Relaxed structures: Au2AgZn

In Au2AgZn, every Ag atom was replaced by Mg, Cu or Cd. Each began in the structure of Au2AgZn, and the atoms and the lattice relaxed within its symmetry.

Au2AgZn (P4/mmm), relaxed in r2SCAN (VASP):
{"group": "P4/mmm", "cell": {"a": 2.957, "c": 7.565}, "sites": [["Ag", "1a", 0, 0, 0], ["Au", "2h", 0.5, 0.5, 0.2712], ["Zn", "1b", 0, 0, 0.5]]}

Au2AgZn (P4/mmm), relaxed in PBEsol (Quantum ESPRESSO):
{"group": "P4/mmm", "cell": {"a": 2.916, "c": 7.527}, "sites": [["Ag", "1a", 0, 0, 0], ["Au", "2h", 0.5, 0.5, 0.2691], ["Zn", "1b", 0, 0, 0.5]]}

Au2AgZn (P4/mmm), relaxed in GAM (VASP):
{"group": "P4/mmm", "cell": {"a": 3.101, "c": 7.442}, "sites": [["Ag", "1a", 0, 0, 0], ["Au", "2h", 0.5, 0.5, 0.2717], ["Zn", "1b", 0, 0, 0.5]]}

Au2MgZn (P4/mmm), relaxed in PBEsol (Quantum ESPRESSO):
{"group": "P4/mmm", "cell": {"a": 3.222, "c": 6.231}, "sites": [["Au", "2h", 0.5, 0.5, 0.261], ["Mg", "1a", 0, 0, 0], ["Zn", "1b", 0, 0, 0.5]]}

Au2MgZn (P4/mmm), relaxed in GAM (VASP):
{"group": "P4/mmm", "cell": {"a": 3.309, "c": 6.474}, "sites": [["Au", "2h", 0.5, 0.5, 0.2568], ["Mg", "1a", 0, 0, 0], ["Zn", "1b", 0, 0, 0.5]]}

Au2CuZn (P4/mmm), unstable to distortion according to a learned potential, relaxed in r2SCAN (VASP):
{"group": "P4/mmm", "cell": {"a": 3.107, "c": 6.243}, "sites": [["Au", "2h", 0.5, 0.5, 0.2461], ["Cu", "1a", 0, 0, 0], ["Zn", "1b", 0, 0, 0.5]]}

Au2CuZn (P4/mmm), unstable to distortion according to a learned potential, relaxed in PBEsol (Quantum ESPRESSO):
{"group": "P4/mmm", "cell": {"a": 3.08, "c": 6.182}, "sites": [["Au", "2h", 0.5, 0.5, 0.2462], ["Cu", "1a", 0, 0, 0], ["Zn", "1b", 0, 0, 0.5]]}

Au2CuZn (P4/mmm), unstable to distortion according to a learned potential, relaxed in GAM (VASP):
{"group": "P4/mmm", "cell": {"a": 3.192, "c": 6.365}, "sites": [["Au", "2h", 0.5, 0.5, 0.2469], ["Cu", "1a", 0, 0, 0], ["Zn", "1b", 0, 0, 0.5]]}

Au2CdZn (P4/mmm), relaxed in r2SCAN (VASP):
{"group": "P4/mmm", "cell": {"a": 3.143, "c": 6.985}, "sites": [["Au", "2h", 0.5, 0.5, 0.2785], ["Cd", "1a", 0, 0, 0], ["Zn", "1b", 0, 0, 0.5]]}

Au2CdZn (P4/mmm), relaxed in PBEsol (Quantum ESPRESSO):
{"group": "P4/mmm", "cell": {"a": 3.105, "c": 6.925}, "sites": [["Au", "2h", 0.5, 0.5, 0.2777], ["Cd", "1a", 0, 0, 0], ["Zn", "1b", 0, 0, 0.5]]}

Au2CdZn (P4/mmm), relaxed in GAM (VASP):
{"group": "P4/mmm", "cell": {"a": 3.222, "c": 7.147}, "sites": [["Au", "2h", 0.5, 0.5, 0.2758], ["Cd", "1a", 0, 0, 0], ["Zn", "1b", 0, 0, 0.5]]}

Au2MgZn (P4/mmm), held on the lattice of Au2AgZn, relaxed in r2SCAN (VASP):
{"group": "P4/mmm", "cell": {"a": 2.957, "c": 7.565}, "sites": [["Au", "2h", 0.5, 0.5, 0.2584], ["Mg", "1a", 0, 0, 0], ["Zn", "1b", 0, 0, 0.5]]}

Au2MgZn (P4/mmm), held on the lattice of Au2AgZn, relaxed in PBEsol (Quantum ESPRESSO):
{"group": "P4/mmm", "cell": {"a": 2.917, "c": 7.527}, "sites": [["Au", "2h", 0.5, 0.5, 0.2597], ["Mg", "1a", 0, 0, 0], ["Zn", "1b", 0, 0, 0.5]]}

Au2MgZn (P4/mmm), held on the lattice of Au2AgZn, relaxed in GAM (VASP):
{"group": "P4/mmm", "cell": {"a": 3.101, "c": 7.442}, "sites": [["Au", "2h", 0.5, 0.5, 0.2588], ["Mg", "1a", 0, 0, 0], ["Zn", "1b", 0, 0, 0.5]]}
